Relaxed structures: Ca2PtGaO6

Hydrostatic pressure was applied to Ca2PtGaO6. The atoms and the lattice relaxed at each pressure.

Ca2PtGaO6 (R-3), relaxed in LDA (SIESTA):
{"group": "R-3", "cell": {"a": 5.458, "c": 12.734}, "sites": [["Ca", "6c", 0, 0, 0.2486], ["Ga", "3b", 0, 0, 0.5], ["O", "18f", 0.0007, 0.5875, 0.7511], ["Pt", "3a", 0, 0, 0]]}

Ca2PtGaO6 (R-3), at 4 GPa, relaxed in r2SCAN (our DFT code):
{"group": "R-3", "cell": {"a": 5.457, "c": 12.84}, "sites": [["Ca", "6c", 0, 0, 0.2492], ["Ga", "3b", 0, 0, 0.5], ["O", "18f", 0.0012, 0.4172, 0.2491], ["Pt", "3a", 0, 0, 0]]}

Ca2PtGaO6 (R-3), at 4 GPa, relaxed in PBEsol (our DFT code):
{"group": "R-3", "cell": {"a": 5.454, "c": 12.766}, "sites": [["Ca", "6c", 0, 0, 0.2485], ["Ga", "3b", 0, 0, 0.5], ["O", "18f", 0.0001, 0.5867, 0.7511], ["Pt", "3a", 0, 0, 0]]}

Ca2PtGaO6 (R-3), at 4 GPa, relaxed in HSE06 (our DFT code):
{"group": "R-3", "cell": {"a": 5.438, "c": 12.879}, "sites": [["Ca", "6c", 0, 0, 0.2482], ["Ga", "3b", 0, 0, 0.5], ["O", "18f", 0.0012, 0.5827, 0.7509], ["Pt", "3a", 0, 0, 0]]}

Ca2PtGaO6 (R-3), at 4 GPa, relaxed in LDA (SIESTA):
{"group": "R-3", "cell": {"a": 5.43, "c": 12.605}, "sites": [["Ca", "6c", 0, 0, 0.2491], ["Ga", "3b", 0, 0, 0.5], ["O", "18f", 0.0001, 0.4123, 0.249], ["Pt", "3a", 0, 0, 0]]}

Ca2PtGaO6 (R-3), at 8 GPa, relaxed in r2SCAN (our DFT code):
{"group": "R-3", "cell": {"a": 5.429, "c": 12.717}, "sites": [["Ca", "6c", 0, 0, 0.2494], ["Ga", "3b", 0, 0, 0.5], ["O", "18f", 0.0018, 0.4169, 0.2491], ["Pt", "3a", 0, 0, 0]]}

Ca2PtGaO6 (R-3), at 8 GPa, relaxed in PBEsol (our DFT code):
{"group": "R-3", "cell": {"a": 5.427, "c": 12.636}, "sites": [["Ca", "6c", 0, 0, 0.249], ["Ga", "3b", 0, 0, 0.5], ["O", "18f", 0.0007, 0.4131, 0.2489], ["Pt", "3a", 0, 0, 0]]}

Ca2PtGaO6 (R-3), at 8 GPa, relaxed in HSE06 (our DFT code):
{"group": "R-3", "cell": {"a": 5.41, "c": 12.759}, "sites": [["Ca", "6c", 0, 0, 0.2486], ["Ga", "3b", 0, 0, 0.5], ["O", "18f", 0.0005, 0.583, 0.7509], ["Pt", "3a", 0, 0, 0]]}

Ca2PtGaO6 (R-3), at 8 GPa, relaxed in LDA (SIESTA):
{"group": "R-3", "cell": {"a": 5.404, "c": 12.486}, "sites": [["Ca", "6c", 0, 0, 0.2494], ["Ga", "3b", 0, 0, 0.5], ["O", "18f", 0.0008, 0.4121, 0.249], ["Pt", "3a", 0, 0, 0]]}

Ca2PtGaO6 (R-3), at 12 GPa, relaxed in r2SCAN (our DFT code):
{"group": "R-3", "cell": {"a": 5.404, "c": 12.602}, "sites": [["Ca", "6c", 0, 0, 0.2497], ["Ga", "3b", 0, 0, 0.5], ["O", "18f", 0.0023, 0.4165, 0.2491], ["Pt", "3a", 0, 0, 0]]}

Ca2PtGaO6 (R-3), at 12 GPa, relaxed in PBEsol (our DFT code):
{"group": "R-3", "cell": {"a": 5.402, "c": 12.514}, "sites": [["Ca", "6c", 0, 0, 0.2493], ["Ga", "3b", 0, 0, 0.5], ["O", "18f", 0.0013, 0.4128, 0.249], ["Pt", "3a", 0, 0, 0]]}

Ca2PtGaO6 (R-3), at 12 GPa, relaxed in HSE06 (our DFT code):
{"group": "R-3", "cell": {"a": 5.385, "c": 12.647}, "sites": [["Ca", "6c", 0, 0, 0.249], ["Ga", "3b", 0, 0, 0.5], ["O", "18f", 0.0001, 0.4167, 0.2491], ["Pt", "3a", 0, 0, 0]]}

Ca2PtGaO6 (R-3), at 12 GPa, relaxed in LDA (SIESTA):
{"group": "R-3", "cell": {"a": 5.381, "c": 12.374}, "sites": [["Ca", "6c", 0, 0, 0.2495], ["Ga", "3b", 0, 0, 0.5], ["O", "18f", 0.0013, 0.4117, 0.249], ["Pt", "3a", 0, 0, 0]]}

Ca2PtGaO6 (R-3), at 16 GPa, relaxed in r2SCAN (our DFT code):
{"group": "R-3", "cell": {"a": 5.382, "c": 12.495}, "sites": [["Ca", "6c", 0, 0, 0.2498], ["Ga", "3b", 0, 0, 0.5], ["O", "18f", 0.0028, 0.4161, 0.2491], ["Pt", "3a", 0, 0, 0]]}

Ca2PtGaO6 (R-3), at 16 GPa, relaxed in PBEsol (our DFT code):
{"group": "R-3", "cell": {"a": 5.379, "c": 12.4}, "sites": [["Ca", "6c", 0, 0, 0.2496], ["Ga", "3b", 0, 0, 0.5], ["O", "18f", 0.0018, 0.4124, 0.249], ["Pt", "3a", 0, 0, 0]]}

Ca2PtGaO6 (R-3), at 16 GPa, relaxed in HSE06 (our DFT code):
{"group": "R-3", "cell": {"a": 5.362, "c": 12.541}, "sites": [["Ca", "6c", 0, 0, 0.2492], ["Ga", "3b", 0, 0, 0.5], ["O", "18f", 0.0006, 0.4163, 0.2491], ["Pt", "3a", 0, 0, 0]]}

Ca2PtGaO6 (R-3), at 16 GPa, relaxed in LDA (SIESTA):
{"group": "R-3", "cell": {"a": 5.36, "c": 12.268}, "sites": [["Ca", "6c", 0, 0, 0.2497], ["Ga", "3b", 0, 0, 0.5], ["O", "18f", 0.0019, 0.4113, 0.2491], ["Pt", "3a", 0, 0, 0]]}
